Relaxed structures: W2SSe3

Biaxial strain was applied to W2SSe3 in the (001) plane. Positive strain is tensile. Indices refer to the conventional cell of the ordered crystal (P2/m). On the hexagonal axes of the simpler crystal in which S and Se aren't told apart, (001) is of the type {0001}. The atoms and the rest of the lattice relaxed, so that the only stress is the imposed one.

W2SSe3 (P2/m), -1% biaxial strain in the (001) plane, relaxed in PBE+D3(BJ) (VASP):
{"group": "P2/m", "cell": {"a": 5.565, "b": 3.216, "c": 12.707, "beta": 90.51}, "sites": [["S", "2n", 0.1741, 0.5, 0.8754], ["Se", "2m", 0.3247, 0, 0.1109], ["Se", "2m", 0.3314, 0, 0.3797], ["Se", "2n", 0.1699, 0.5, 0.6181], ["W", "2m", 0.3361, 0, 0.7544], ["W", "2n", 0.1588, 0.5, 0.2458]]}

W2SSe3 (P2/m), +1% biaxial strain in the (001) plane, relaxed in PBE+D3(BJ) (VASP):
{"group": "P2/m", "cell": {"a": 5.677, "b": 3.281, "c": 12.611, "beta": 90.51}, "sites": [["S", "2n", 0.174, 0.5, 0.8746], ["Se", "2m", 0.325, 0, 0.112], ["Se", "2m", 0.3315, 0, 0.3786], ["Se", "2n", 0.17, 0.5, 0.6188], ["W", "2m", 0.3353, 0, 0.7544], ["W", "2n", 0.1582, 0.5, 0.2458]]}

W2SSe3 (P2/m), +2% biaxial strain in the (001) plane, relaxed in PBE+D3(BJ) (VASP):
{"group": "P2/m", "cell": {"a": 5.733, "b": 3.314, "c": 12.565, "beta": 90.52}, "sites": [["S", "2n", 0.1742, 0.5, 0.8742], ["Se", "2m", 0.3249, 0, 0.1125], ["Se", "2m", 0.3313, 0, 0.378], ["Se", "2n", 0.1703, 0.5, 0.6191], ["W", "2m", 0.3351, 0, 0.7544], ["W", "2n", 0.1577, 0.5, 0.2458]]}

W2SSe3 (P2/m), +2% biaxial strain in the (001) plane, other dimensions held, relaxed in PBE+D3(BJ) (VASP):
{"group": "P2/m", "cell": {"a": 5.733, "b": 3.314, "c": 12.658, "beta": 90.52}, "sites": [["S", "2n", 0.1743, 0.5, 0.8733], ["Se", "2m", 0.3249, 0, 0.1134], ["Se", "2m", 0.3312, 0, 0.3772], ["Se", "2n", 0.1702, 0.5, 0.6199], ["W", "2m", 0.3352, 0, 0.7543], ["W", "2n", 0.1576, 0.5, 0.2458]]}
